Tetragonal RbYCrO4 from first principles

The starting structure is that of KLaTiO4 (P4/nmm), with Ti replaced by Cr, La replaced by Y, and K replaced by Rb.

Method
VASP relaxed the atoms and the lattice in PBE+U, with PBE PAW potentials (O, Cr_pv, Rb_sv, Y_sv), a 520 eV cutoff, Gaussian smearing of 0.05 eV, U = 3.7 eV on Cr d and 4×4×2 k-points along the computed cell's own vectors. r2SCAN was run once at that geometry, with no U, from the same starting spins. Its potential for Cr has the 3p shell in the core. The spins are collinear and spin–orbit coupling is left out, so no moment has an orbital part. An atom's moment is the part within a sphere round it, so the atoms' moments needn't add up to the cell's. In a test, such moments on V to Ni lay typically 0.2 to 0.4 μB from measured ordered moments. In a test, a search of spin orders like the one below ended with antiparallel spins for three in four known antiferromagnets, and with parallel ones for seven in eight ferromagnets.

Computing times, on virtual CPUs of a shared server
Method | k-points | Work | Runs | Total CPU time
PBE+U (VASP) | 4×4×2 | 1 cell of 28 atoms, relaxed | 9 | 5.3 h
r2SCAN (VASP) | 4×4×2 | 1 cell of 28 atoms, fixed geometry | 1 | 7.2 h
A total includes any relaxation, mostly from another method's geometry, and further runs for band edges, spin states, other properties or references, whose cells and meshes can differ.

The PBE+U formation energy is against the pure elements, each relaxed by the same method but with no U on Cr. It includes the fitted corrections of Wang et al. (2021) that the Materials Project uses: −0.687 eV for each O and −1.999 eV for each Cr. In a test on known compounds, such values lay typically 0.05 eV per atom from measured enthalpies, and over 0.18 in one case of ten. It doesn't show whether the crystal is stable against other compounds.

Structure
The crystal is tetragonal (P4/nmm). Its 28-atom cell in POSCAR format:
RbYCrO4
1.0
-3.8839 -3.8839 0
-3.8839 3.8839 0
0 0 -13.0755
O Cr Rb Y
16 4 4 4
Direct
0 0 0.7957
0.5 0 0.7957
0.5 0 0.2043
0 0 0.2043
0.75 0.25 0.3616
0.75 0.75 0.6384
0.75 0.25 0.064
0.75 0.75 0.936
0.5 0.5 0.7957
0 0.5 0.7957
0 0.5 0.2043
0.5 0.5 0.2043
0.25 0.75 0.3616
0.25 0.25 0.6384
0.25 0.75 0.064
0.25 0.25 0.936
0.75 0.75 0.7725
0.75 0.25 0.2275
0.25 0.25 0.7725
0.25 0.75 0.2275
0.75 0.25 0.6039
0.75 0.75 0.3961
0.25 0.75 0.6039
0.25 0.25 0.3961
0.75 0.25 0.8983
0.75 0.75 0.1017
0.25 0.75 0.8983
0.25 0.25 0.1017

Spin moments in μB, in the same order of atoms:
PBE+U: 0.00 0.00 0.00 0.00 −0.09 −0.09 −0.01 −0.01 0.00 0.00 0.00 0.00 0.09 0.09 0.01 0.01 2.07 2.07 −2.07 −2.07 −0.01 −0.01 0.01 0.01 0.00 0.00 0.00 0.00
r2SCAN: 0.00 0.00 0.00 0.00 −0.09 −0.09 −0.01 −0.01 0.00 0.00 0.00 0.00 0.09 0.09 0.01 0.01 1.98 1.98 −1.98 −1.98 −0.01 −0.01 0.01 0.01 0.00 0.00 0.00 0.00

Results
Property | Method and value
Net spin moment of the 28-atom cell | PBE+U gives 0.00 μB, r2SCAN gives 0.00 μB
Formation energy | PBE+U gives −2.667 eV/atom
Volume | PBE+U gives 14.09 Å³ per atom

In PBE+U the state given has antiparallel spins that cancel, and a gap at the computed k-points. Its spins started with sizes of 4 μB on Cr. The cell was doubled to hold this order. The crystal was first relaxed from a start with parallel spins, and two other patterns of signs were then tried at that geometry. The lower lay 213 meV per atom of Cr below the first state, so it was relaxed in its turn and is the one given. The first had parallel spins, with a net moment of 8.00 μB for this cell. An order that wasn't tried may lie lower. The relaxation kept the symmetry of the atoms and their starting spins. Any distortions of under 0.02 Å were then averaged out.